Relaxed structures: Ba2SrS3

Films of Ba2SrS3 with (10-10) faces were cut to different thicknesses. Each has the bulk's composition, and bare surfaces. Indices refer to the conventional cell of the ordered crystal (P-3m1). On the cubic axes of the simpler crystal in which Sr and Ba aren't told apart, (10-10) is of the type {211}. The in-plane lattice was held at the bulk's, and all atoms relaxed.

Ba2SrS3 (P-3m1), relaxed in HSE06 (our DFT code):
{"group": "P-3m1", "cell": {"a": 4.441, "c": 10.902}, "sites": [["Ba", "2d", "1/3", "2/3", 0.3274], ["S", "1b", 0, 0, 0.5], ["S", "2d", "1/3", "2/3", 0.845], ["Sr", "1a", 0, 0, 0]]}

Ba2SrS3 (P-3m1), relaxed in AM05 (SIESTA):
{"group": "P-3m1", "cell": {"a": 4.426, "c": 10.86}, "sites": [["Ba", "2d", "1/3", "2/3", 0.3273], ["S", "1b", 0, 0, 0.5], ["S", "2d", "1/3", "2/3", 0.8453], ["Sr", "1a", 0, 0, 0]]}

The (10-10) surface of Ba2SrS3 (P-3m1), 3.8 Å film, relaxed in HSE06 (our DFT code):
6
Lattice="4.4406 0 0 0 10.9006 0 0 0 15.5339" pbc="T T F"
Ba 0 4.055 6.262
S 0 1.311 6.399
Sr 2.22 0 7.767
S 2.22 5.45 7.767
S 0 9.59 9.135
Ba 0 6.846 9.272

The (10-10) surface of Ba2SrS3 (P-3m1), 3.8 Å film, relaxed in PBEsol (our DFT code):
6
Lattice="4.3888 0 0 0 10.7775 0 0 0 15.5339" pbc="T T F"
Ba 0 4.034 6.249
S 0 1.307 6.416
Sr 2.194 0 7.767
S 2.194 5.389 7.767
S 0 9.471 9.118
Ba 0 6.744 9.285

The (10-10) surface of Ba2SrS3 (P-3m1), 3.8 Å film, relaxed in r2SCAN (our DFT code):
6
Lattice="4.4492 0 0 0 10.928 0 0 0 15.5339" pbc="T T F"
Ba 0 4.079 6.237
S 0 1.325 6.403
Sr 2.225 0 7.767
S 2.225 5.464 7.767
S 0 9.603 9.131
Ba 0 6.849 9.297

The (10-10) surface of Ba2SrS3 (P-3m1), 3.8 Å film, relaxed in AM05 (SIESTA):
6
Lattice="4.4258 0 0 0 10.8602 0 0 0 15.5339" pbc="T T F"
Ba 0 4.011 6.296
S 0 1.27 6.362
Sr 2.213 0 7.767
S 2.213 5.43 7.767
Ba 0 6.849 9.238
S 0 9.59 9.171

The (10-10) surface of Ba2SrS3 (P-3m1), 7.6 Å film, relaxed in HSE06 (our DFT code):
12
Lattice="4.4406 0 0 0 10.9006 0 0 0 19.3347" pbc="T T F"
S 0 0.091 6.581
S 2.22 5.506 6.934
Ba 0 3.52 6.955
Ba 0 7.823 7.469
Sr 2.22 0.462 8.24
S 2.22 8.763 9.556
S 0 2.137 9.779
Sr 0 10.439 11.095
Ba 2.22 3.078 11.865
S 0 5.395 12.401
Ba 2.22 7.38 12.38
S 2.22 10.81 12.754

The (10-10) surface of Ba2SrS3 (P-3m1), 7.6 Å film, relaxed in PBEsol (our DFT code):
12
Lattice="4.3888 0 0 0 10.7775 0 0 0 19.3347" pbc="T T F"
S 0 0.063 6.64
Ba 0 3.461 6.992
S 2.194 5.433 6.992
Ba 0 7.726 7.503
Sr 2.194 0.468 8.287
S 2.194 8.647 9.552
S 0 2.13 9.783
Sr 0 10.309 11.048
Ba 2.194 3.051 11.831
S 0 5.344 12.343
Ba 2.194 7.317 12.343
S 2.194 10.715 12.695

The (10-10) surface of Ba2SrS3 (P-3m1), 7.6 Å film, relaxed in r2SCAN (our DFT code):
12
Lattice="4.4492 0 0 0 10.928 0 0 0 19.3347" pbc="T T F"
S 0 0.065 6.579
Ba 0 3.502 6.937
S 2.225 5.5 6.954
Ba 0 7.824 7.484
Sr 2.225 0.461 8.241
S 2.225 8.79 9.564
S 0 2.138 9.771
Sr 0 10.467 11.094
Ba 2.225 3.104 11.85
S 0 5.428 12.381
Ba 2.225 7.426 12.398
S 2.225 10.863 12.756

The (10-10) surface of Ba2SrS3 (P-3m1), 7.6 Å film, relaxed in AM05 (SIESTA):
12
Lattice="4.4258 0 0 0 10.8602 0 0 0 19.3347" pbc="T T F"
S 0 0.052 6.616
Ba 0 3.497 6.99
S 2.213 5.466 6.975
Ba 0 7.772 7.514
Sr 2.213 0.449 8.27
S 2.213 8.707 9.556
S 0 2.153 9.779
Sr 0 10.411 11.065
Ba 2.213 3.088 11.821
Ba 2.213 7.363 12.345
S 0 5.394 12.36
S 2.213 10.808 12.719

The (10-10) surface of Ba2SrS3 (P-3m1), 11.4 Å film, relaxed in HSE06 (our DFT code):
18
Lattice="4.4406 0 0 0 10.9006 0 0 0 23.1356" pbc="T T F"
Ba 0 3.553 6.644
S 0 9.611 6.7
S 2.22 5.19 7.562
Sr 2.22 10.801 7.916
Ba 0 7.42 8.667
S 0 1.841 9.017
S 2.22 9.173 10.325
Ba 2.22 3.639 10.401
Sr 0 0 11.568
S 0 5.45 11.568
Ba 2.22 7.262 12.735
S 2.22 1.728 12.811
S 0 9.06 14.118
Ba 0 3.48 14.468
Sr 2.22 0.1 15.22
S 2.22 5.711 15.574
S 0 1.289 16.436
Ba 0 7.348 16.491

The (10-10) surface of Ba2SrS3 (P-3m1), 11.4 Å film, relaxed in PBEsol (our DFT code):
18
Lattice="4.3888 0 0 0 10.7775 0 0 0 23.1356" pbc="T T F"
Ba 0 3.487 6.684
S 0 9.492 6.766
S 2.194 5.118 7.615
Sr 2.194 10.695 7.964
Ba 0 7.319 8.716
S 0 1.818 9.056
S 2.194 9.065 10.337
Ba 2.194 3.595 10.411
Sr 0 0 11.568
S 0 5.389 11.568
Ba 2.194 7.182 12.724
S 2.194 1.712 12.799
S 0 8.96 14.08
Ba 0 3.459 14.419
Sr 2.194 0.082 15.171
S 2.194 5.66 15.521
S 0 1.286 16.37
Ba 0 7.291 16.452

The (10-10) surface of Ba2SrS3 (P-3m1), 11.4 Å film, relaxed in r2SCAN (our DFT code):
18
Lattice="4.4492 0 0 0 10.928 0 0 0 23.1356" pbc="T T F"
Ba 0 3.54 6.624
S 0 9.637 6.689
S 2.225 5.195 7.554
Sr 2.225 10.832 7.915
Ba 0 7.43 8.662
S 0 1.835 9.022
S 2.225 9.196 10.321
Ba 2.225 3.646 10.397
Sr 0 0 11.568
S 0 5.464 11.568
Ba 2.225 7.282 12.739
S 2.225 1.732 12.815
S 0 9.093 14.114
Ba 0 3.498 14.474
Sr 2.225 0.096 15.221
S 2.225 5.733 15.582
S 0 1.291 16.447
Ba 0 7.388 16.511

The (10-10) surface of Ba2SrS3 (P-3m1), 11.4 Å film, relaxed in AM05 (SIESTA):
18
Lattice="4.4258 0 0 0 10.8602 0 0 0 23.1356" pbc="T T F"
Ba 0 3.483 6.661
S 0 9.598 6.724
S 2.213 5.139 7.551
Sr 2.213 10.77 7.957
Ba 0 7.39 8.671
S 0 1.832 9.051
S 2.213 9.126 10.33
Ba 2.213 3.636 10.4
Sr 0 0 11.568
S 0 5.43 11.568
Ba 2.213 7.225 12.736
S 2.213 1.734 12.805
S 0 9.028 14.084
Ba 0 3.47 14.464
Sr 2.213 0.091 15.179
S 2.213 5.721 15.585
S 0 1.262 16.412
Ba 0 7.377 16.474

The (10-10) surface of Ba2SrS3 (P-3m1), 15.2 Å film, relaxed in HSE06 (our DFT code):
24
Lattice="4.4406 0 0 0 10.9006 0 0 0 26.9364" pbc="T T F"
Ba 0 3.518 6.615
S 0 9.645 6.69
S 2.22 5.161 7.529
Sr 2.22 10.804 7.929
Ba 0 7.42 8.646
S 0 1.855 9.026
S 2.22 9.135 10.305
Ba 2.22 3.649 10.362
S 0 5.519 11.513
Sr 0 10.867 11.568
S 2.22 1.664 12.81
Ba 2.22 7.322 12.803
Ba 0 3.579 14.134
S 0 9.237 14.126
Sr 2.22 0.034 15.369
S 2.22 5.382 15.423
S 0 1.766 16.632
Ba 0 7.252 16.574
S 2.22 9.045 17.91
Ba 2.22 3.481 18.291
Sr 0 0.096 19.007
S 0 5.739 19.407
S 2.22 1.256 20.246
Ba 2.22 7.383 20.322

The (10-10) surface of Ba2SrS3 (P-3m1), 15.2 Å film, relaxed in PBEsol (our DFT code):
24
Lattice="4.3888 0 0 0 10.7775 0 0 0 26.9364" pbc="T T F"
Ba 0 3.44 6.682
S 0 9.539 6.781
S 2.194 5.082 7.604
Sr 2.194 10.703 8.011
Ba 0 7.318 8.709
S 0 1.834 9.099
S 2.194 9.017 10.338
Ba 2.194 3.612 10.403
S 0 5.475 11.535
Sr 0 10.737 11.585
S 2.194 1.636 12.813
Ba 2.194 7.245 12.823
Ba 0 3.532 14.114
S 0 9.141 14.124
Sr 2.194 0.04 15.351
S 2.194 5.303 15.401
Ba 0 7.165 16.533
S 0 1.761 16.598
S 2.194 8.943 17.837
Ba 2.194 3.46 18.227
Sr 0 0.075 18.926
S 0 5.695 19.333
S 2.194 1.238 20.156
Ba 2.194 7.338 20.254

The (10-10) surface of Ba2SrS3 (P-3m1), 15.2 Å film, relaxed in r2SCAN (our DFT code):
24
Lattice="4.4492 0 0 0 10.928 0 0 0 26.9364" pbc="T T F"
Ba 0 3.497 6.593
S 0 9.678 6.676
S 2.225 5.162 7.516
Sr 2.225 10.837 7.93
Ba 0 7.428 8.632
S 0 1.85 9.033
S 2.225 9.155 10.298
Ba 2.225 3.658 10.357
S 0 5.539 11.506
Sr 0 10.891 11.563
S 2.225 1.662 12.808
Ba 2.225 7.344 12.807
Ba 0 3.585 14.13
S 0 9.266 14.128
Sr 2.225 0.037 15.373
S 2.225 5.389 15.43
S 0 1.773 16.639
Ba 0 7.27 16.579
S 2.225 9.079 17.903
Ba 2.225 3.5 18.304
Sr 0 0.091 19.007
S 0 5.766 19.421
S 2.225 1.25 20.26
Ba 2.225 7.431 20.343

The (10-10) surface of Ba2SrS3 (P-3m1), 15.2 Å film, relaxed in AM05 (SIESTA):
24
Lattice="4.4258 0 0 0 10.8602 0 0 0 26.9364" pbc="T T F"
Ba 0 3.425 6.643
S 0 9.657 6.723
S 2.213 5.096 7.52
Sr 2.213 10.782 7.993
Ba 0 7.39 8.642
S 0 1.85 9.087
S 2.213 9.073 10.311
Ba 2.213 3.654 10.373
S 0 5.523 11.516
Sr 0 10.817 11.577
S 2.213 1.647 12.803
Ba 2.213 7.297 12.818
Ba 0 3.563 14.118
S 0 9.213 14.133
Sr 2.213 0.043 15.359
S 2.213 5.338 15.42
S 0 1.787 16.625
Ba 0 7.206 16.563
S 2.213 9.01 17.849
Ba 2.213 3.471 18.294
Sr 0 0.078 18.944
S 0 5.764 19.417
S 2.213 1.203 20.214
Ba 2.213 7.436 20.294
